Relaxed structures: CoNi3Si8

Shear strain was applied to CoNi3Si8 between [110] and [001]. The strain is the decrease of the right angle between them, in hundredths of a radian. Indices refer to the conventional cell of the ordered crystal (P4/mmm). On the cubic axes of the simpler crystal in which Co and Ni aren't told apart, [001] is of the type <100> and [110] is of the type <100>. Only the atoms relaxed in the strained cells.

CoNi3Si8 (P4/mmm), relaxed in LDA (VASP):
{"group": "P4/mmm", "cell": {"a": 3.78, "c": 10.586}, "sites": [["Co", "1b", 0, 0, 0.5], ["Ni", "1a", 0, 0, 0], ["Ni", "2h", 0.5, 0.5, 0.2485], ["Si", "4i", 0, 0.5, 0.1258], ["Si", "4i", 0, 0.5, 0.3778]]}

CoNi3Si8 (P4/mmm), +1.12% shear strain between [110] and [001], relaxed in LDA (VASP):
{"group": "C2/m", "cell": {"a": 5.346, "b": 5.346, "c": 10.587, "beta": 90.64}, "sites": [["Co", "2c", 0, 0, 0.5], ["Ni", "2a", 0, 0, 0], ["Ni", "4i", 0.0004, 0.5, 0.2485], ["Si", "8j", 0.2499, 0.2489, 0.8742], ["Si", "8j", 0.25, 0.2487, 0.3778]]}

CoNi3Si8 (P4/mmm), +2.25% shear strain between [110] and [001], relaxed in LDA (VASP):
{"group": "C2/m", "cell": {"a": 5.347, "b": 5.346, "c": 10.587, "beta": 91.29}, "sites": [["Co", "2c", 0, 0, 0.5], ["Ni", "2a", 0, 0, 0], ["Ni", "4i", 0.0007, 0.5, 0.2484], ["Si", "8j", 0.2499, 0.2477, 0.8742], ["Si", "8j", 0.2499, 0.2474, 0.3778]]}

CoNi3Si8 (P4/mmm), +3.38% shear strain between [110] and [001], relaxed in LDA (VASP):
{"group": "C2/m", "cell": {"a": 5.347, "b": 5.346, "c": 10.588, "beta": 91.94}, "sites": [["Co", "2c", 0, 0, 0.5], ["Ni", "2a", 0, 0, 0], ["Ni", "4i", 0.001, 0.5, 0.2484], ["Si", "8j", 0.2498, 0.2465, 0.8742], ["Si", "8j", 0.2498, 0.2461, 0.3778]]}
